Relaxed structures: GaAl2N2As

In GaAl2N2As, one Ga atom in 8 (site 1 of 2) was replaced by Fe or Cd. All runs used one cell of 48 atoms, in which the atoms and the lattice relaxed.

GaAl2N2As (started in P1), relaxed in HSE06:
{"group": "Cm", "cell": {"a": 17.994, "b": 3.407, "c": 5.559, "beta": 90.73}, "sites": [["Al", "2a", 0.0367, 0.5, 0.4633], ["Al", "2a", 0.2218, 0, 0.4579], ["Al", "2a", 0.4071, 0.5, 0.4721], ["Al", "2a", 0.4445, 0, 0.9787], ["As", "2a", 0.1061, 0, 0.6301], ["As", "2a", 0.2886, 0.5, 0.6305], ["Ga", "2a", 0.1056, 0, 0.0535], ["Ga", "2a", 0.2797, 0.5, 0.0516], ["N", "2a", 0.0458, 0.5, 0.1259], ["N", "2a", 0.2208, 0, 0.1283], ["N", "2a", 0.3991, 0.5, 0.1179], ["N", "2a", 0.4443, 0, 0.6102]]}

Fe substituting for Ga (site 1 of 2) in GaAl2N2As (P1), 1 in 8, spin-polarized, relaxed in r2SCAN:
48
Lattice="0.035 -6.7106 5.5673 -0.0354 -6.71 -5.5666 9.1222 1.6779 0.0568" pbc="T T T"
Fe 7.42 -5.036 -5.011
N 1.771 -6.725 -4.904
N 4.789 -5.032 -4.848
Al 5.023 -5.032 -3.072
Al 5.053 -8.354 -3.011
Al 8.461 -6.761 -2.937
Al 1.673 -6.714 -2.936
Al 1.687 -3.338 -2.945
Al 8.461 -3.305 -2.937
N 0.993 -8.395 -2.153
N 0.994 -5.027 -2.158
As 3.833 -10.067 -2.074
As 7.125 -5.033 -2.103
As 7.127 -8.422 -2.011
As 3.816 -6.693 -2
As 3.826 -3.368 -2
As 7.133 -1.642 -2.01
Al 1.011 -11.714 -0.109
Al 1.013 -8.376 -0.104
Al 1.025 -5.04 -0.106
Al 1.017 -1.71 -0.109
Ga 3.946 -10.076 0.276
Ga 7.219 -8.379 0.337
Ga 4.061 -6.719 0.328
Ga 7.202 -5.031 0.289
Ga 4.037 -3.356 0.333
Ga 7.215 -1.688 0.338
Ga 3.942 0.018 0.276
N 1.855 -10.027 0.657
N 5.099 -8.409 0.733
N 1.83 -6.707 0.663
N 8.286 -6.678 0.747
N 1.881 -3.381 0.659
N 8.292 -3.383 0.746
N 5.084 -1.656 0.732
N 8.388 -9.928 0.778
N 5.152 -5.036 0.755
N 8.389 -0.145 0.777
Al 5.097 -8.421 2.557
Al 1.716 -6.708 2.62
Al 8.458 -6.638 2.634
Al 5.187 -5.033 2.595
Al 1.718 -3.37 2.615
Al 8.457 -3.425 2.633
N 1.021 -8.387 3.388
N 1.018 -5.031 3.39
As 3.867 -6.711 3.492
As 7.175 -5.031 3.767

Fe substituting for Ga (site 1 of 2) in GaAl2N2As (P1), 1 in 8, spin-polarized, relaxed in PBEsol (doubtful: this method may have relaxed the cell to another structure than the given one):
48
Lattice="0.0439 -6.6267 5.5643 -0.0432 -6.6266 -5.5642 9.2054 1.6561 0.07" pbc="T T T"
N 1.78 -6.65 -4.912
Fe 7.754 -4.976 -4.937
Al 5.08 -4.972 -3.138
Al 5.093 -8.216 -3.015
Al 1.687 -3.295 -2.96
Al 8.54 -6.692 -2.92
Al 1.662 -6.631 -2.949
Al 8.54 -3.251 -2.92
As 3.835 -9.932 -2.083
N 0.992 -8.294 -2.144
N 0.991 -4.961 -2.15
As 7.156 -4.971 -2.109
As 7.168 -8.361 -1.995
As 3.814 -6.574 -1.971
As 3.833 -3.36 -1.975
As 7.177 -1.579 -1.989
Al 1.036 -11.567 -0.127
Al 1.014 -8.265 -0.111
Al 1.034 -4.977 -0.113
Al 1.041 -1.696 -0.128
Ga 3.933 -9.927 0.275
Ga 7.263 -4.967 0.289
Ga 3.926 -0.004 0.279
Ga 7.284 -8.273 0.366
Ga 4.119 -6.63 0.369
Ga 4.077 -3.32 0.373
Ga 7.276 -1.674 0.372
N 1.868 -9.89 0.647
N 1.911 -3.344 0.645
N 4.766 -11.595 0.68
N 5.145 -8.319 0.72
N 1.833 -6.622 0.653
N 5.119 -1.625 0.721
N 8.511 -9.768 0.79
N 8.359 -6.585 0.751
N 5.233 -4.968 0.785
N 8.37 -3.351 0.751
N 8.511 -0.186 0.789
Al 5.155 -8.351 2.548
Al 1.735 -6.623 2.594
Al 8.546 -6.505 2.638
Al 5.29 -4.963 2.635
Al 8.541 -3.436 2.64
Al 1.719 -3.33 2.59
N 1.032 -8.278 3.384
N 1.026 -4.972 3.387
As 3.891 -6.636 3.479
As 7.23 -4.972 3.949

Fe substituting for Ga (site 1 of 2) in GaAl2N2As (P1), 1 in 8, spin-polarized, relaxed in HSE06:
48
Lattice="0.0363 -6.7116 5.5765 -0.0364 -6.7113 -5.5761 9.0909 1.6779 0.059" pbc="T T T"
Fe 7.289 -5.037 -5.022
N 1.775 -6.724 -4.912
N 4.816 -5.034 -4.841
Al 4.998 -5.034 -3.055
Al 5.036 -8.361 -3.019
Al 1.681 -3.339 -2.952
Al 8.434 -6.762 -2.948
Al 1.664 -6.715 -2.944
Al 8.434 -3.308 -2.948
N 0.992 -8.397 -2.159
N 0.993 -5.027 -2.163
As 3.826 -10.072 -2.065
As 7.107 -5.034 -2.091
As 7.103 -8.42 -2.008
As 3.801 -6.704 -2.001
As 3.813 -3.36 -2.001
As 7.109 -1.646 -2.007
Al 1.002 -11.717 -0.107
Al 1.015 -8.38 -0.107
Al 1.025 -5.039 -0.108
Al 1.009 -1.708 -0.106
Ga 3.947 -10.08 0.291
Ga 7.196 -8.379 0.346
Ga 4.033 -6.72 0.333
Ga 7.177 -5.033 0.305
Ga 4.016 -3.355 0.337
Ga 7.193 -1.688 0.347
Ga 3.94 0.02 0.291
N 1.858 -10.032 0.659
N 5.083 -8.404 0.737
N 1.84 -6.709 0.666
N 8.261 -6.681 0.745
N 5.122 -5.036 0.747
N 1.882 -3.38 0.662
N 8.266 -3.383 0.744
N 5.07 -1.661 0.735
N 8.348 -9.935 0.779
N 8.35 -0.139 0.779
Al 5.079 -8.416 2.56
Al 1.713 -6.709 2.627
Al 8.438 -6.653 2.627
Al 5.161 -5.033 2.582
Al 1.716 -3.37 2.621
Al 8.436 -3.412 2.627
N 1.021 -8.388 3.391
N 1.019 -5.031 3.394
As 3.86 -6.707 3.511
As 7.159 -5.034 3.725

Cd substituting for Ga (site 1 of 2) in GaAl2N2As (P1), 1 in 8, relaxed in PBEsol:
48
Lattice="0.0317 -6.7008 5.6073 -0.0321 -6.6997 -5.6061 9.1487 1.6753 0.0515" pbc="T T T"
Cd 7.112 -5.03 -5.148
N 1.788 -6.717 -4.939
N 4.78 -5.027 -4.824
Al 5.084 -8.353 -3.051
Al 8.495 -6.753 -2.963
Al 1.669 -6.704 -2.964
Al 5.007 -5.028 -3.02
Al 1.698 -3.342 -2.976
Al 8.493 -3.302 -2.963
N 1.008 -8.384 -2.161
N 1.011 -5.02 -2.167
As 7.147 -5.027 -2.071
As 3.861 -10.054 -2.049
As 7.138 -8.405 -2.002
As 3.809 -6.725 -2.001
As 3.828 -3.323 -2.001
As 7.144 -1.643 -2.002
Al 1.026 -11.69 -0.106
Al 1.037 -8.36 -0.115
Al 1.052 -5.03 -0.115
Al 1.031 -1.718 -0.105
Ga 3.948 -10.038 0.317
Ga 4.041 -6.715 0.337
Ga 7.236 -5.024 0.331
Ga 4.03 -3.349 0.339
Ga 3.928 -0.004 0.318
Ga 7.267 -8.35 0.355
Ga 7.266 -1.702 0.354
N 1.887 -10.007 0.661
N 5.118 -8.388 0.73
N 1.855 -6.696 0.674
N 8.343 -6.669 0.725
N 5.125 -5.031 0.709
N 1.92 -3.379 0.667
N 8.352 -3.377 0.724
N 5.098 -1.66 0.725
N 8.459 -9.85 0.796
N 8.46 -0.208 0.795
Al 5.152 -5.027 2.544
Al 5.122 -8.39 2.561
Al 1.726 -6.698 2.642
Al 8.518 -6.686 2.611
Al 1.744 -3.354 2.633
Al 8.523 -3.356 2.609
N 1.035 -8.38 3.417
N 1.038 -5.015 3.421
As 3.88 -6.694 3.555
As 7.203 -5.019 3.568
